Computed properties of Ga2Al2PSb3 (Fmm2)

Ga2Al2PSb3 was derived from Ga2Al2PAs3 (Fmm2; itself made from AlAs by substitution) by replacing As by Sb.

Structure relaxed by r2SCAN in our DFT code. Relaxed separately: the hybrid HSE06 (VASP), PBEsol (our DFT code) and the hybrid revPBE0+SOC (our DFT code).

Computing times, on virtual CPUs of a shared AMD EPYC server
Method | k-points | One run
r2SCAN (our DFT code) | 5×5×5 | 66 s on 1 CPU
PBEsol (our DFT code) | 5×5×5 | 35 s on 1 CPU
MS2 (GPAW) | 5×5×5 | not given
MS1 (VASP) | 5×5×5 | not given
HSE06 (VASP) | 3×3×3 | not given
revPBE0+SOC (our DFT code) | 3×3×3 | 3.8 min on 4 CPUs
One run is the wall time to compute the 8-atom cell from scratch, at fixed geometry with those k-points, plus any analysis of its bands, orbitals and charges, which differs between methods. Semilocal runs correct the energies, forces and stresses of HSE06 (VASP) and revPBE0+SOC (our DFT code) for a coarse k-mesh, and a single run's time leaves them out.

The formation energy's elemental references include orthorhombic P. The hardness isn't simulated, but is estimated as 0.151 times the shear modulus, by Teter's empirical rule. In tests on known covalent crystals, that was typically within 20% of the measured hardness, and at times 50% off. It leaves out the hardening of real samples by alloying, dopants and other defects. revPBE0 is a global hybrid on revPBE. The HSE06 k-mesh is coarse, which can put its gap about 0.05 eV off.

Property | r2SCAN | HSE06 | PBEsol | revPBE0+SOC
Band gap (eV) | 0.76 | 1.11 | 0.43 | n/a
Formation energy (eV/atom) | −0.313 | −0.319 | −0.185 | n/a
Volume per atom (Å³) | 26.68 | 26.69 | 26.42 | 26.99
Bulk modulus (GPa) | n/a | n/a | 59 | 60
Vickers hardness estimate (GPa) | n/a | n/a | 5.1 | 5.7
Harmonic-mean electron mass (m_e) | 0.143 | 0.146 | 0.129 | n/a
Harmonic-mean hole mass (m_e) | 0.17 | 0.18 | 0.15 | n/a

In r2SCAN the gap is indirect; the valence edge is mainly Sb p.

At 0 K, r2SCAN finds no imaginary vibration at the zone centre.

Orthorhombic, Fmm2 (No. 42), with a = 8.461 Å, b = 8.462 Å, c = 11.925 Å
Al 8c (0, 0.271, 0.2428)
P 4a (0, 0, 0.6242)
Ga 8d (0.268, 0, 0.0066)
Sb 4a (0, 0, 0.1259), 8b (1/4, 1/4, 0.3755)

Al has 1 P at 2.40 and 3 Sb at 2.65 to 2.68 Å; Ga has 1 P at 2.41 and 3 Sb at 2.63 to 2.68 Å.